Relaxed structures: RuCo2Ni2Si10

The amount of Sn in RuCo2Ni2Si10 was varied, by putting it in place of one Si atom (next to 2 Co, 2 Ni and 6 Si) in cells of 30 and 15 atoms. In each cell the atoms and the lattice relaxed.

RuCo2Ni2Si10 (I4/mmm), relaxed in PBEsol (our DFT code):
{"group": "I4/mmm", "cell": {"a": 3.788, "c": 27.364}, "sites": [["Co", "4e", 0, 0, 0.2011], ["Ni", "4e", 0, 0, 0.3947], ["Ru", "2a", 0, 0, 0], ["Si", "4d", 0, 0.5, 0.25], ["Si", "8g", 0, 0.5, 0.0553], ["Si", "8g", 0, 0.5, 0.1543]]}

RuCo2Ni2Si10 (I4/mmm), relaxed in SG4 (VASP):
{"group": "I4/mmm", "cell": {"a": 3.783, "c": 27.34}, "sites": [["Co", "4e", 0, 0, 0.2011], ["Ni", "4e", 0, 0, 0.3947], ["Ru", "2a", 0, 0, 0], ["Si", "4d", 0, 0.5, 0.25], ["Si", "8g", 0, 0.5, 0.0553], ["Si", "8g", 0, 0.5, 0.1543]]}

RuCo2Ni2Si10 (I4/mmm), relaxed in HSE06 (our DFT code):
{"group": "I4/mmm", "cell": {"a": 3.781, "c": 27.254}, "sites": [["Co", "4e", 0, 0, 0.2009], ["Ni", "4e", 0, 0, 0.3947], ["Ru", "2a", 0, 0, 0], ["Si", "4d", 0, 0.5, 0.25], ["Si", "8g", 0, 0.5, 0.0552], ["Si", "8g", 0, 0.5, 0.1544]]}

Sn substituting for Si (next to 2 Co, 2 Ni and 6 Si) in RuCo2Ni2Si10 (I4/mmm), 5% Sn, relaxed in r2SCAN (our DFT code) (doubtful: the cells may differ in a second way, such as a distortion that only some of them made, so their differences needn't come from the stated change):
30
Lattice="3.8399 3.7977 0 3.829 -3.7867 0 -1.92 -1.8988 -13.8688" pbc="T T T"
Ru 1.932 -5.537 -13.815
Ru 1.892 -2.042 -13.815
Si 1.917 0.003 -12.421
Si -0.003 -1.896 -12.283
Si 3.832 -1.891 -12.328
Si 1.912 -3.789 -12.171
Ni 0.037 0.007 -10.946
Ni 3.797 -0.002 -10.946
Si 1.912 -3.789 -9.611
Si -0.003 -1.896 -9.607
Si 3.832 -1.891 -9.603
Si 1.917 0.003 -9.611
Co 1.91 -1.9 -8.341
Co 5.753 -1.882 -8.341
Si 1.912 -3.789 -6.997
Si -0.003 -1.896 -6.998
Si 3.832 -1.891 -7.014
Si 1.917 0.003 -7.034
Co 3.747 -3.775 -5.676
Co 3.916 -0.006 -5.676
Si 3.832 -1.891 -4.295
Si 5.752 0.008 -4.31
Si 3.837 1.902 -4.315
Sn 1.917 0.003 -4.249
Ni 1.864 -2.001 -2.826
Ni 5.799 -1.78 -2.826
Si 3.832 -1.891 -1.634
Si 1.917 0.003 -1.443
Si 5.752 0.008 -1.407
Si 3.837 1.902 -1.359

Sn substituting for Si (next to 2 Co, 2 Ni and 6 Si) in RuCo2Ni2Si10 (I4/mmm), 5% Sn, relaxed in PBEsol (our DFT code) (doubtful: this method may have relaxed the cell to another structure than the given one):
30
Lattice="3.8355 3.8335 0 3.8343 -3.8323 0 -1.9177 -1.9167 -13.7158" pbc="T T T"
Ru 1.923 -5.74 -13.662
Ru 1.911 -1.925 -13.662
Si 1.917 -3.833 -12.182
Si 0 -1.916 -12.177
Si 3.835 -1.916 -12.188
Si 1.917 0 -12.201
Ni 0.001 0.001 -10.829
Ni 3.834 0 -10.829
Si 1.917 -3.833 -9.514
Si 0 -1.916 -9.51
Si 3.835 -1.916 -9.511
Si 1.917 0 -9.524
Co 1.917 -1.912 -8.248
Co 1.918 1.913 -8.248
Si 1.917 0 -6.959
Si 1.917 -3.833 -6.94
Si 0 -1.916 -6.913
Si 3.835 -1.916 -6.915
Co 3.749 -3.831 -5.613
Co 3.92 -0.001 -5.613
Si 3.835 -1.916 -4.246
Sn 1.917 0 -4.187
Si 5.752 0.001 -4.248
Si 3.835 1.917 -4.247
Ni 1.913 -2.025 -2.797
Ni 5.756 -1.807 -2.797
Si 3.835 -1.916 -1.461
Si 1.917 0 -1.39
Si 5.752 0.001 -1.402
Si 3.835 1.917 -1.439

Sn substituting for Si (next to 2 Co, 2 Ni and 6 Si) in RuCo2Ni2Si10 (I4/mmm), 5% Sn, relaxed in SG4 (VASP) (doubtful: the cells may differ in a second way, such as a distortion that only some of them made, so their differences needn't come from the stated change):
30
Lattice="3.8359 3.7887 0 3.8246 -3.7774 0 -1.9179 -1.8943 -13.8395" pbc="T T T"
Ru 1.932 -5.519 -13.787
Ru 1.887 -2.041 -13.787
Si 1.915 0.003 -12.401
Si -0.003 -1.892 -12.262
Si 3.827 -1.886 -12.312
Si 1.909 -3.78 -12.144
Ni 0.041 0.009 -10.924
Ni 3.789 -0.003 -10.924
Si 1.909 -3.78 -9.594
Si -0.003 -1.892 -9.59
Si 3.827 -1.886 -9.585
Si 1.915 0.003 -9.594
Co 1.907 -1.896 -8.321
Co 5.748 -1.876 -8.321
Si 1.909 -3.78 -6.984
Si -0.003 -1.892 -6.983
Si 3.827 -1.886 -7
Si 1.915 0.003 -7.016
Co 3.744 -3.765 -5.667
Co 3.911 -0.007 -5.667
Si 3.827 -1.886 -4.282
Si 5.745 0.008 -4.303
Si 3.833 1.897 -4.303
Sn 1.915 0.003 -4.237
Ni 1.857 -2.001 -2.819
Ni 5.798 -1.77 -2.819
Si 3.827 -1.886 -1.629
Si 1.915 0.003 -1.436
Si 5.745 0.008 -1.39
Si 3.833 1.897 -1.352

Sn substituting for Si (next to 2 Co, 2 Ni and 6 Si) in RuCo2Ni2Si10 (I4/mmm), 5% Sn, relaxed in HSE06 (our DFT code) (doubtful: the cells may differ in a second way, such as a distortion that only some of them made, so their differences needn't come from the stated change):
30
Lattice="3.8342 3.7796 0 3.8244 -3.7698 0 -1.9171 -1.8898 -13.8228" pbc="T T T"
Ru 1.924 -5.478 -13.77
Ru 1.895 -2.067 -13.77
Si 1.915 0.002 -12.405
Si -0.002 -1.887 -12.253
Si 3.827 -1.882 -12.286
Si 1.91 -3.772 -12.108
Ni 0.046 0.005 -10.91
Ni 3.783 0 -10.91
Si 1.91 -3.772 -9.575
Si -0.002 -1.887 -9.574
Si 3.827 -1.882 -9.572
Si 1.915 0.002 -9.576
Co 1.908 -1.893 -8.317
Co 5.745 -1.872 -8.317
Si 1.91 -3.772 -6.968
Si -0.002 -1.887 -6.98
Si 3.827 -1.882 -6.997
Si 1.915 0.002 -7.009
Co 3.741 -3.756 -5.656
Co 3.913 -0.009 -5.656
Si 3.827 -1.882 -4.285
Si 5.744 0.007 -4.296
Si 3.832 1.892 -4.304
Sn 1.915 0.002 -4.236
Ni 1.852 -1.99 -2.815
Ni 5.801 -1.775 -2.815
Si 3.827 -1.882 -1.646
Si 1.915 0.002 -1.427
Si 5.744 0.007 -1.403
Si 3.832 1.892 -1.33

Sn substituting for Si (next to 2 Co, 2 Ni and 6 Si) in RuCo2Ni2Si10 (I4/mmm), 10% Sn, relaxed in r2SCAN (our DFT code):
15
Lattice="0 -3.8729 0 -3.871 0 0 1.9355 -1.9365 -13.823" pbc="T T T"
Ru -1.935 -1.936 -13.715
Si -1.935 -3.873 -12.268
Si 0 -1.936 -12.254
Ni 0 -3.873 -10.918
Si -1.935 -3.873 -9.623
Si 0 -1.936 -9.614
Co -1.935 -1.936 -8.369
Si -1.935 -3.873 -7.086
Si 0 -1.936 -7.043
Co 0 -3.873 -5.773
Si 0 -1.936 -4.319
Sn -1.935 -3.873 -4.225
Ni -1.935 -1.936 -2.681
Si 0 -1.936 -1.373
Si -1.935 -3.873 -1.325

Sn substituting for Si (next to 2 Co, 2 Ni and 6 Si) in RuCo2Ni2Si10 (I4/mmm), 10% Sn, relaxed in PBEsol (our DFT code):
15
Lattice="0 -3.8711 0 -3.8698 0 0 1.9349 -1.9355 -13.8073" pbc="T T T"
Ru -1.935 -1.936 -13.701
Si -1.935 -3.871 -12.257
Si 0 -1.936 -12.243
Ni 0 -3.871 -10.904
Si -1.935 -3.871 -9.613
Si 0 -1.936 -9.603
Co -1.935 -1.936 -8.357
Si -1.935 -3.871 -7.075
Si 0 -1.936 -7.033
Co 0 -3.871 -5.768
Si 0 -1.936 -4.309
Sn -1.935 -3.871 -4.219
Ni -1.935 -1.936 -2.678
Si 0 -1.936 -1.375
Si -1.935 -3.871 -1.323

Sn substituting for Si (next to 2 Co, 2 Ni and 6 Si) in RuCo2Ni2Si10 (I4/mmm), 10% Sn, relaxed in SG4 (VASP):
15
Lattice="0 -3.8673 0 -3.8656 0 0 1.9328 -1.9337 -13.7813" pbc="T T T"
Ru -1.933 -1.934 -13.675
Si -1.933 -3.867 -12.234
Si 0 -1.934 -12.22
Ni 0 -3.867 -10.884
Si -1.933 -3.867 -9.596
Si 0 -1.934 -9.586
Co -1.933 -1.934 -8.341
Si -1.933 -3.867 -7.062
Si 0 -1.934 -7.019
Co 0 -3.867 -5.757
Si 0 -1.934 -4.298
Sn -1.933 -3.867 -4.212
Ni -1.933 -1.934 -2.674
Si 0 -1.934 -1.372
Si -1.933 -3.867 -1.32

Sn substituting for Si (next to 2 Co, 2 Ni and 6 Si) in RuCo2Ni2Si10 (I4/mmm), 10% Sn, relaxed in HSE06 (our DFT code):
15
Lattice="0 -3.8701 0 -3.8731 0 0 1.9366 -1.935 -13.7041" pbc="T T T"
Ru -1.937 -1.935 -13.596
Si -1.937 -3.87 -12.168
Si 0 -1.935 -12.156
Ni 0 -3.87 -10.821
Si -1.937 -3.87 -9.543
Si 0 -1.935 -9.529
Co -1.937 -1.935 -8.303
Si -1.937 -3.87 -7.025
Si 0 -1.935 -6.983
Co 0 -3.87 -5.722
Si 0 -1.935 -4.277
Sn -1.937 -3.87 -4.19
Ni -1.937 -1.935 -2.661
Si 0 -1.935 -1.358
Si -1.937 -3.87 -1.301
